Relaxed structures: Ta3Nb5P8

In Ta3Nb5P8, one P atom in 16 (site 1 of 5) was replaced by Si or Ge. All runs used one cell of 32 atoms, in which the atoms and the lattice relaxed.

Ta3Nb5P8 (P1), relaxed in r2SCAN:
32
Lattice="-2.3574 5.7126 -0.0004 7.0731 5.713 -0.0035 -4.7121 0.0018 -9.428" pbc="T T T"
P -1.18 3.803 -8.25
Nb -1.179 8.567 -8.251
P 1.177 9.516 -8.252
Nb -3.537 2.854 -8.249
Ta -2.35 5.714 -7.071
Ta 2.365 5.714 -7.073
P -4.71 6.657 -7.069
P 0.005 6.657 -7.071
Nb -1.175 2.857 -5.893
P -3.533 3.811 -5.894
P 1.182 3.812 -5.896
Nb 1.182 8.57 -5.895
Ta -4.713 5.712 -4.714
Ta 0.002 5.712 -4.716
P -2.357 6.658 -4.715
P 2.358 6.658 -4.716
Nb 1.181 2.857 -3.539
P -1.179 3.811 -3.536
Nb 3.539 8.57 -3.541
P 1.179 9.524 -3.538
Ta -2.362 5.713 -2.359
Ta 2.353 5.713 -2.361
P -0.003 6.656 -2.36
P 4.712 6.656 -2.362
Nb -1.173 2.853 -1.182
P 1.184 3.802 -1.181
Nb 1.184 8.566 -1.183
P 3.542 9.515 -1.183
P -0.001 0.941 0.001
Nb 0 5.706 -0.001
Nb 4.716 5.707 -0.003
P 2.357 6.654 -0.001

Ta3Nb5P8 (P1), relaxed in PBEsol:
32
Lattice="-2.3447 5.6418 -0.0002 7.0358 5.6425 -0.0053 -4.6851 0.002 -9.3767" pbc="T T T"
P -4.686 0.93 -9.376
P -2.341 6.572 -9.379
Nb -3.515 2.822 -8.205
P -1.17 3.752 -8.208
Nb -1.17 8.464 -8.207
P 1.175 9.394 -8.21
Ta -2.335 5.646 -7.033
Ta 2.355 5.646 -7.036
P -4.683 6.574 -7.033
P 0.007 6.574 -7.036
Nb -1.167 2.825 -5.862
P -3.512 3.758 -5.862
P 1.178 3.758 -5.864
Nb 1.178 8.467 -5.865
Ta -2.343 0.003 -4.688
Ta 0.003 5.645 -4.691
P -2.343 6.576 -4.689
P 2.347 6.576 -4.692
Nb 1.175 2.825 -3.52
P -1.172 3.757 -3.517
Nb 3.521 8.467 -3.523
P 1.174 9.399 -3.52
Ta -2.349 5.645 -2.346
Ta 2.341 5.645 -2.349
P -0.003 6.573 -2.345
P 4.687 6.573 -2.348
Nb -1.167 2.821 -1.174
P 1.176 3.75 -1.174
Nb 1.178 8.463 -1.177
P 3.522 9.393 -1.177
Nb 0 5.639 -0.002
Nb 4.691 5.64 -0.004

Si substituting for P (site 1 of 5) in Ta3Nb5P8 (P1), 1 in 16, relaxed in r2SCAN:
32
Lattice="-2.3638 5.7112 0.0106 7.0872 5.7094 -0.0272 -4.6877 -0.0011 -9.4309" pbc="T T T"
P -2.323 6.648 -9.428
Nb -3.518 2.855 -8.253
P -1.15 3.802 -8.253
Nb -1.154 8.562 -8.258
P 1.207 9.514 -8.28
Ta -2.328 5.702 -7.073
Ta 2.401 5.703 -7.093
P 0.031 6.645 -7.086
P -4.692 6.658 -7.074
Nb -1.153 2.861 -5.9
P -3.52 3.81 -5.889
P 1.223 3.806 -5.899
Nb 1.21 8.559 -5.936
Ta -4.695 5.723 -4.722
Ta 0.024 5.705 -4.723
P -2.337 6.652 -4.719
P 2.386 6.657 -4.727
Nb 3.583 8.555 -3.562
Nb 1.166 2.852 -3.543
P -1.17 3.816 -3.537
Si 1.193 9.512 -3.545
Ta -2.365 5.704 -2.353
Ta 2.352 5.725 -2.361
P 4.728 6.636 -2.385
P -0.001 6.67 -2.364
Nb -1.18 2.855 -1.177
P 1.188 3.806 -1.188
Nb 1.179 8.558 -1.154
P 3.538 9.503 -1.206
P -0.004 0.94 0
Nb -0.006 5.703 -0.001
Nb 4.723 5.695 -0.021

Si substituting for P (site 1 of 5) in Ta3Nb5P8 (P1), 1 in 16, relaxed in PBEsol:
32
Lattice="-2.3507 5.6387 0.0104 7.0513 5.6383 -0.0235 -4.6671 -0.003 -9.3835" pbc="T T T"
P -2.315 6.561 -9.378
Nb -3.502 2.823 -8.211
P -1.146 3.748 -8.21
Nb -1.149 8.457 -8.214
P 1.2 9.389 -8.238
Ta 2.387 5.635 -7.054
P 0.03 6.559 -7.052
Ta -2.318 5.632 -7.035
P -4.668 6.572 -7.041
Nb -1.147 2.828 -5.869
P 1.216 3.75 -5.867
P -3.503 3.753 -5.859
Nb 1.204 8.453 -5.909
Ta 0.023 5.635 -4.697
Ta -4.67 5.652 -4.699
P -2.325 6.566 -4.694
P 2.373 6.572 -4.699
Nb 1.155 2.818 -3.523
P -1.165 3.76 -3.518
Nb 3.568 8.449 -3.541
Si 1.186 9.383 -3.526
P 4.701 6.549 -2.369
Ta -2.353 5.635 -2.339
Ta 2.338 5.658 -2.344
P -0.002 6.585 -2.349
Nb -1.176 2.823 -1.172
P 1.179 3.753 -1.18
P 3.517 9.378 -1.197
Nb 1.171 8.454 -1.142
P -0.004 0.927 0
Nb -0.004 5.634 0
Nb 4.7 5.626 -0.017

Ge substituting for P (site 1 of 5) in Ta3Nb5P8 (P1), 1 in 16, relaxed in r2SCAN:
32
Lattice="-2.3664 5.7168 0.0114 7.0946 5.7149 -0.0299 -4.6892 -0.0008 -9.4389" pbc="T T T"
P -2.324 6.654 -9.431
Nb -3.519 2.859 -8.262
P -1.148 3.806 -8.256
Nb -1.152 8.57 -8.264
P 1.21 9.523 -8.294
Ta -2.327 5.707 -7.078
Ta 2.407 5.708 -7.102
P 0.036 6.646 -7.095
P -4.692 6.668 -7.083
Nb 1.215 8.561 -5.963
Nb -1.151 2.865 -5.903
P -3.521 3.814 -5.896
P 1.228 3.807 -5.905
Ta -4.686 5.742 -4.738
Ta 0.029 5.711 -4.727
P -2.334 6.658 -4.724
P 2.393 6.665 -4.735
Nb 3.606 8.558 -3.569
Nb 1.15 2.851 -3.546
P -1.17 3.823 -3.54
Ge 1.196 9.522 -3.549
Ta -2.37 5.708 -2.353
Ta 2.342 5.746 -2.352
P 4.733 6.64 -2.391
P -0.008 6.679 -2.363
Nb -1.181 2.857 -1.18
P 1.188 3.813 -1.189
P 3.541 9.507 -1.208
Nb 1.179 8.562 -1.136
P -0.006 0.94 -0.001
Nb -0.008 5.709 0
Nb 4.728 5.698 -0.024

Ge substituting for P (site 1 of 5) in Ta3Nb5P8 (P1), 1 in 16, relaxed in PBEsol:
32
Lattice="-2.3532 5.6445 0.0112 7.0583 5.6439 -0.0271 -4.6675 -0.0024 -9.3907" pbc="T T T"
P -2.314 6.567 -9.38
P 1.203 9.399 -8.253
Nb -3.502 2.826 -8.22
P -1.142 3.753 -8.212
Nb -1.147 8.465 -8.221
Ta 2.394 5.639 -7.064
P 0.035 6.56 -7.061
Ta -2.316 5.638 -7.04
P -4.667 6.583 -7.05
Nb -1.144 2.832 -5.872
P -3.503 3.757 -5.865
P 1.222 3.751 -5.873
Nb 1.21 8.456 -5.935
Ta 0.029 5.642 -4.701
Ta -4.66 5.671 -4.715
P -2.321 6.573 -4.698
P 2.382 6.58 -4.707
Nb 1.141 2.818 -3.525
P -1.165 3.769 -3.521
Nb 3.59 8.453 -3.548
Ge 1.189 9.393 -3.53
P 4.706 6.553 -2.375
Ta -2.358 5.639 -2.34
Ta 2.328 5.679 -2.337
P -0.009 6.595 -2.348
Nb -1.177 2.824 -1.176
P 1.179 3.76 -1.181
P 3.52 9.382 -1.2
Nb 1.17 8.458 -1.125
P -0.006 0.927 -0.001
Nb -0.006 5.64 0
Nb 4.704 5.63 -0.021
